Monoclinic CsNa2TaSeS3 from first principles

CsNa2TaSeS3 was built from CsNa2TaS4 (I-42m) by replacing 25% of the S by Se in an ordered pattern.

How was it computed?
PBEsol: plane-wave DFT (VASP), gave the structure
HSE06: hybrid DFT (VASP), relaxed for itself
MACE-MPA-0: machine-learned potential, relaxed for itself

Computing times, on virtual CPUs of a shared Intel Xeon server
Method | k-points | One run
PBEsol (VASP) | 5×5×5 | not given
r2SCAN (GPAW) | 5×5×5 | 3.7 min on 8 CPUs
mTASK (VASP) | 5×5×5 | not given
B1WC (VASP) | 3×3×3 | not given
HSE06 (VASP) | 3×3×3 | not given
MACE-MPA-0 | n/a | under 1 s on 1 CPU
One run is the wall time to compute the 8-atom cell from scratch, at fixed geometry with those k-points, plus any analysis of its bands, orbitals and charges, which differs between methods. Semilocal runs correct the energies, forces and stresses of HSE06 (VASP) for a coarse k-mesh, and a single run's time leaves them out.

The formation energy's elemental references include the S8 molecule. The HSE06 k-mesh is coarse, which can put its gap about 0.05 eV off.

Where are the atoms?
The crystal is monoclinic (Cm). Its primitive cell in JSON:
{"lattice_angstrom": [[-3.5949, 3.5159, 4.4298], [3.5159, -3.5949, 4.4298], [3.7737, 3.7737, -4.4921]], "species": ["Na", "Na", "Se", "S", "S", "S", "Cs", "Ta"], "fractional": [[0.7332, 0.2166, 0.498], [0.2166, 0.7332, 0.498], [0.5536, 0.5536, 0.3757], [0.4707, 0.8366, 0.9901], [0.1758, 0.1758, 0.6397], [0.8366, 0.4707, 0.9901], [0.0089, 0.0089, 0.0163], [0.5047, 0.5047, 0.992]]}

What does the calculation predict?
Property | PBEsol | HSE06 | MACE-MPA-0
Band gap (eV) | 2.31 | 3.32 | n/a
Formation energy (eV/atom) | −1.132 | −1.267 | −1.183
Volume per atom (Å³) | 29.40 | 30.80 | 31.71
Mean static permittivity | 8.0 | n/a | n/a

In PBEsol the gap is direct; the valence edge is mainly Se p and S p; the conduction edge is mainly Ta d.

What is known of its stability?
At 0 K, PBEsol finds no imaginary vibration at the zone centre.